Relaxed structures: Ca2CrNbO6

Films of Ca2CrNbO6 with (010) faces were cut to different thicknesses. Each has the bulk's composition, and bare surfaces. The in-plane lattice was held at the bulk's, and all atoms relaxed.

Ca2CrNbO6 (P21/c), spin-polarized, not the ground state, relaxed in PBEsol:
{"group": "P2_1/c", "cell": {"a": 5.368, "b": 5.485, "c": 9.326, "beta": 124.89}, "sites": [["Ca", "4e", 0.2377, 0.5467, 0.2484], ["Cr", "2a", 0, 0, 0], ["Nb", "2d", 0.5, 0, 0.5], ["O", "4e", 0.1624, 0.7087, 0.9576], ["O", "4e", 0.2478, 0.2074, 0.9554], ["O", "4e", 0.3319, 0.5225, 0.7485]]}

Ca2CrNbO6 (P21/c), spin-polarized, not the ground state, relaxed in r2SCAN:
{"group": "P2_1/c", "cell": {"a": 5.4, "b": 5.513, "c": 9.384, "beta": 124.93}, "sites": [["Ca", "4e", 0.2383, 0.5459, 0.2486], ["Cr", "2a", 0, 0, 0], ["Nb", "2d", 0.5, 0, 0.5], ["O", "4e", 0.1637, 0.7075, 0.9577], ["O", "4e", 0.2492, 0.2083, 0.9556], ["O", "4e", 0.3328, 0.5228, 0.7497]]}

The (010) surface of Ca2CrNbO6 (P21/c), 5.5 Å film, spin-polarized, not the ground state, relaxed in HSE06:
20
Lattice="5.3964 0.0038 0 -0.0279 7.6852 0 0 0 18.0317" pbc="T T F"
O 1.385 3.788 6.565
O 1.633 0.15 6.809
Ca 2.455 5.809 7.141
Ca 2.781 1.95 7.488
O 5.08 1.909 7.657
Nb 0.147 3.775 7.915
Cr 0.253 0.039 7.97
O 0.391 5.75 8.09
O 3.602 4.104 8.225
O 3.733 7.325 8.537
O 1.049 3.48 9.495
O 0.918 0.26 9.806
O 3.103 1.909 9.942
Cr 2.937 3.883 10.062
Nb 2.831 7.62 10.117
O 2.368 5.75 10.375
Ca 0.069 5.79 10.544
Ca 5.167 1.968 10.891
O 4.317 3.994 11.223
O 4.069 7.632 11.466

The (010) surface of Ca2CrNbO6 (P21/c), 5.5 Å film, spin-polarized, not the ground state, relaxed in PBEsol:
20
Lattice="5.3676 0.0001 0 -0.033 7.6499 0 0 0 18.0317" pbc="T T F"
O 1.376 3.772 6.579
O 1.577 0.151 6.789
Ca 2.423 5.782 7.144
Ca 2.783 1.925 7.483
O 5.083 1.879 7.72
Cr 0.274 0.038 8.008
Nb 0.143 3.763 7.952
O 0.399 5.738 8.141
O 3.553 4.074 8.179
O 3.71 7.302 8.466
O 1.043 3.477 9.566
O 0.886 0.249 9.852
O 3.1 1.913 9.891
Cr 2.942 3.863 10.024
Nb 2.81 7.588 10.079
O 2.383 5.704 10.311
Ca 0.082 5.75 10.548
Ca 5.124 1.957 10.888
O 4.245 3.976 11.242
O 4.043 7.597 11.452

The (010) surface of Ca2CrNbO6 (P21/c), 5.5 Å film, spin-polarized, not the ground state, relaxed in r2SCAN:
20
Lattice="5.4002 0.002 0 -0.0304 7.6935 0 0 0 18.0317" pbc="T T F"
O 1.396 3.788 6.566
O 1.624 0.153 6.794
Ca 2.456 5.817 7.13
Ca 2.78 1.949 7.491
O 5.083 1.902 7.667
Nb 0.145 3.779 7.923
Cr 0.255 0.038 7.973
O 0.401 5.762 8.104
O 3.593 4.114 8.222
O 3.731 7.326 8.512
O 1.046 3.479 9.519
O 0.909 0.266 9.81
O 3.116 1.917 9.928
Cr 2.94 3.886 10.059
Nb 2.83 7.627 10.109
O 2.367 5.748 10.365
Ca 0.065 5.795 10.541
Ca 5.171 1.971 10.902
O 4.309 4.001 11.238
O 4.081 7.636 11.466

The (010) surface of Ca2CrNbO6 (P21/c), 8.2 Å film, spin-polarized, not the ground state, relaxed in HSE06:
30
Lattice="5.3964 0.0038 0 -0.0279 7.6852 0 0 0 20.7744" pbc="T T F"
O 1.701 0.117 6.684
O 1.659 3.729 6.71
O 4.991 1.95 7.363
Ca 2.573 5.84 7.401
Cr 0.182 0.047 7.638
Ca 2.743 1.837 7.721
O 0.214 5.737 7.68
Nb 0.155 3.732 7.752
O 3.748 4.108 8.677
O 3.738 7.435 8.746
O 1.046 0.299 9.319
O 1.029 3.484 9.366
Ca 5.288 5.852 10.024
O 3.112 1.922 10.33
Nb 2.698 0.002 10.387
Cr 2.684 3.845 10.387
O 2.256 5.767 10.444
Ca 0.081 1.837 10.75
O 4.339 4.205 11.409
O 4.322 7.39 11.455
O 1.631 0.254 12.028
O 1.62 3.581 12.097
Nb 5.214 3.957 13.022
O 5.155 1.952 13.094
Ca 2.626 5.852 13.054
Cr 5.187 7.642 13.137
Ca 2.796 1.849 13.373
O 0.378 5.739 13.412
O 3.709 3.96 14.065
O 3.667 7.572 14.09

The (010) surface of Ca2CrNbO6 (P21/c), 8.2 Å film, spin-polarized, not the ground state, relaxed in PBEsol:
30
Lattice="5.3676 0.0001 0 -0.033 7.6499 0 0 0 20.7744" pbc="T T F"
O 1.68 0.133 6.691
O 1.712 3.71 6.73
O 4.97 1.923 7.357
Ca 2.57 5.815 7.422
Cr 0.185 0.048 7.642
Nb 0.165 3.717 7.743
O 0.232 5.725 7.675
Ca 2.743 1.837 7.773
O 3.738 4.098 8.705
O 3.723 7.394 8.736
O 1.021 0.303 9.319
O 1.037 3.452 9.373
Ca 5.249 5.812 10.008
O 3.11 1.927 10.331
Nb 2.684 0 10.387
Cr 2.667 3.825 10.387
O 2.225 5.722 10.443
Ca 0.085 1.838 10.766
O 4.297 4.198 11.401
O 4.314 7.347 11.455
O 1.611 0.256 12.038
O 1.596 3.552 12.07
Nb 5.17 3.933 13.031
Ca 2.592 5.813 13.001
O 5.102 1.924 13.099
Cr 5.149 7.602 13.132
Ca 2.765 1.835 13.353
O 0.364 5.727 13.418
O 3.623 3.94 14.044
O 3.655 7.517 14.083

The (010) surface of Ca2CrNbO6 (P21/c), 8.2 Å film, spin-polarized, not the ground state, relaxed in r2SCAN:
30
Lattice="5.4002 0.002 0 -0.0304 7.6935 0 0 0 20.7744" pbc="T T F"
O 1.709 0.131 6.681
O 1.691 3.73 6.71
O 4.991 1.946 7.351
Ca 2.585 5.85 7.395
Cr 0.183 0.049 7.628
Ca 2.748 1.845 7.749
Nb 0.16 3.736 7.738
O 0.228 5.752 7.669
O 3.756 4.126 8.685
O 3.743 7.433 8.74
O 1.039 0.308 9.312
O 1.034 3.477 9.366
Ca 5.285 5.851 10.012
O 3.13 1.93 10.325
Nb 2.7 0.001 10.387
Cr 2.685 3.848 10.387
O 2.24 5.765 10.45
Ca 0.085 1.845 10.762
O 4.336 4.219 11.409
O 4.33 7.388 11.462
O 1.627 0.262 12.035
O 1.614 3.57 12.089
Nb 5.21 3.959 13.036
Ca 2.622 5.85 13.026
O 5.142 1.943 13.105
Cr 5.187 7.646 13.146
Ca 2.785 1.845 13.379
O 0.379 5.749 13.423
O 3.679 3.966 14.065
O 3.661 7.564 14.094

The (010) surface of Ca2CrNbO6 (P21/c), 11.0 Å film, spin-polarized, not the ground state, relaxed in HSE06:
40
Lattice="5.3964 0.0038 0 -0.0279 7.6852 0 0 0 23.517" pbc="T T F"
O 1.69 0.12 6.696
O 1.649 3.747 6.678
O 4.985 1.956 7.365
Ca 2.556 5.844 7.398
Cr 0.176 0.046 7.663
Ca 2.731 1.859 7.679
Nb 0.155 3.744 7.741
O 0.215 5.744 7.71
O 3.749 4.121 8.666
O 3.718 7.432 8.743
O 1.014 0.297 9.348
O 1.041 3.478 9.334
Ca 5.284 5.81 10.115
O 3.11 1.925 10.251
Cr 2.726 3.84 10.343
Nb 2.718 0.031 10.355
O 2.246 5.768 10.436
Ca 0.018 1.88 10.746
O 4.285 4.169 11.493
O 4.251 7.391 11.509
O 1.601 0.325 12.024
O 1.567 3.546 12.008
Ca 2.702 5.724 12.771
O 4.958 1.927 13.081
Nb 0.006 3.872 13.162
Cr 0.014 7.681 13.174
O 0.398 5.765 13.266
Ca 2.6 1.965 13.402
O 3.698 4.141 14.169
O 3.725 7.323 14.183
O 1.034 3.587 14.774
O 1.065 0.277 14.851
O 2.927 1.904 15.807
Ca 0.019 5.699 15.838
Nb 2.839 7.589 15.776
Cr 2.861 3.89 15.854
Ca 5.268 2.003 16.119
O 2.273 5.797 16.152
O 4.374 3.965 16.821
O 4.334 7.592 16.839

The (010) surface of Ca2CrNbO6 (P21/c), 11.0 Å film, spin-polarized, not the ground state, relaxed in PBEsol:
40
Lattice="5.3676 0.0001 0 -0.033 7.6499 0 0 0 23.517" pbc="T T F"
O 1.661 0.135 6.703
O 1.701 3.726 6.711
O 4.958 1.929 7.367
Ca 2.547 5.821 7.425
Cr 0.171 0.045 7.667
Ca 2.724 1.848 7.739
Nb 0.16 3.728 7.737
O 0.224 5.731 7.702
O 3.737 4.117 8.706
O 3.697 7.388 8.74
O 0.98 0.293 9.347
O 1.039 3.449 9.352
Ca 5.232 5.775 10.089
O 3.095 1.929 10.246
Cr 2.703 3.82 10.349
Nb 2.694 0.024 10.368
O 2.205 5.724 10.436
Ca 0.009 1.869 10.753
O 4.244 4.156 11.487
O 4.233 7.343 11.515
O 1.577 0.331 12.03
O 1.565 3.518 12.002
Ca 2.676 5.694 12.764
O 4.905 1.899 13.081
Nb -0.007 3.849 13.149
Cr 0.003 7.645 13.168
O 0.394 5.754 13.271
Ca 2.564 1.95 13.428
O 3.647 4.118 14.17
O 3.706 7.274 14.165
O 1.07 0.292 14.811
O 1.029 3.564 14.777
O 2.924 1.906 15.814
Ca 0.023 5.673 15.778
Nb 2.828 7.553 15.78
Cr 2.838 3.87 15.85
Ca 5.248 1.996 16.092
O 2.258 5.754 16.15
O 4.328 3.959 16.814
O 4.368 7.551 16.806

The (010) surface of Ca2CrNbO6 (P21/c), 11.0 Å film, spin-polarized, not the ground state, relaxed in r2SCAN:
40
Lattice="5.4002 0.002 0 -0.0304 7.6935 0 0 0 23.517" pbc="T T F"
O 1.692 0.131 6.687
O 1.68 3.746 6.68
O 4.981 1.951 7.353
Ca 2.564 5.853 7.391
Cr 0.171 0.046 7.648
Ca 2.73 1.859 7.706
Nb 0.157 3.747 7.725
O 0.222 5.757 7.693
O 3.754 4.139 8.675
O 3.72 7.43 8.733
O 1.004 0.303 9.335
O 1.039 3.473 9.335
Ca 5.274 5.811 10.092
O 3.12 1.932 10.241
Cr 2.723 3.843 10.341
Nb 2.716 0.026 10.356
O 2.227 5.767 10.434
Ca 0.016 1.88 10.747
O 4.281 4.181 11.489
O 4.257 7.386 11.509
O 1.596 0.333 12.028
O 1.572 3.539 12.008
Ca 2.7 5.728 12.77
O 4.942 1.921 13.083
Nb 0.001 3.872 13.161
Cr 0.008 7.689 13.176
O 0.405 5.778 13.276
Ca 2.589 1.963 13.425
O 3.689 4.15 14.182
O 3.724 7.32 14.182
O 1.069 0.291 14.842
O 1.035 3.582 14.784
O 2.937 1.912 15.824
Ca 0.015 5.705 15.811
Nb 2.842 7.595 15.792
Cr 2.856 3.894 15.869
Ca 5.279 2.007 16.126
O 2.266 5.796 16.164
O 4.377 3.979 16.83
O 4.365 7.593 16.837
